Relaxed structures: FeSb2

Films of FeSb2 with (001) faces were cut to different thicknesses. Each has the bulk's composition, and bare surfaces. The in-plane lattice was held at the bulk's, and all atoms relaxed.

FeSb2 (Pnnm), relaxed in LDA (SIESTA):
{"group": "Pnnm", "cell": {"a": 5.767, "b": 6.422, "c": 3.125}, "sites": [["Fe", "2a", 0, 0, 0], ["Sb", "4g", 0.1908, 0.3533, 0]]}

The (001) surface of FeSb2 (Pnnm), 4.7 Å film, relaxed in PBEsol (VASP) (doubtful):
9
Lattice="5.774 0 0 0 6.4286 0 0 0 16.1188" pbc="T T F"
Sb 3.963 1.012 6.562
Sb 1.811 5.417 6.562
Fe 2.887 3.214 7.089
Fe 0 0 8.059
Sb 0.904 2.15 8.059
Sb 4.87 4.278 8.059
Fe 2.887 3.214 9.03
Sb 3.963 1.012 9.557
Sb 1.811 5.417 9.557

The (001) surface of FeSb2 (Pnnm), 4.7 Å film, relaxed in LDA (SIESTA) (doubtful):
9
Lattice="5.7668 0 0 0 6.4218 0 0 0 16.1188" pbc="T T F"
Sb 3.958 1.011 6.553
Sb 1.809 5.411 6.553
Fe 2.883 3.211 7.091
Fe 0 0 8.059
Sb 0.9 2.153 8.059
Sb 4.867 4.269 8.059
Fe 2.883 3.211 9.028
Sb 3.958 1.011 9.566
Sb 1.809 5.411 9.566

The (001) surface of FeSb2 (Pnnm), 6.2 Å film, relaxed in LDA (SIESTA) (doubtful):
12
Lattice="5.7668 0 0 0 6.4218 0 0 0 17.6782" pbc="T T F"
Sb 4.021 1.056 6.567
Sb 1.746 5.365 6.567
Fe 2.883 3.211 6.709
Fe 0 0 8.038
Sb 1.085 2.25 8.003
Sb 4.682 4.172 8.003
Fe 2.883 3.211 9.64
Sb 3.968 0.961 9.676
Sb 1.799 5.461 9.676
Fe 0 0 10.97
Sb 1.137 2.154 11.112
Sb 4.63 4.267 11.112

The (001) surface of FeSb2 (Pnnm), 7.8 Å film, relaxed in LDA (SIESTA) (doubtful):
15
Lattice="5.7668 0 0 0 6.4218 0 0 0 19.2376" pbc="T T F"
Sb 4.017 1.05 6.52
Sb 1.75 5.372 6.52
Fe 2.883 3.211 6.693
Sb 1.098 2.253 8.03
Sb 4.669 4.169 8.03
Fe 0 0 8.059
Sb 3.978 0.947 9.619
Fe 2.883 3.211 9.619
Sb 1.789 5.475 9.619
Fe 0 0 11.179
Sb 1.098 2.253 11.207
Sb 4.669 4.169 11.207
Fe 2.883 3.211 12.544
Sb 4.017 1.05 12.717
Sb 1.75 5.372 12.717
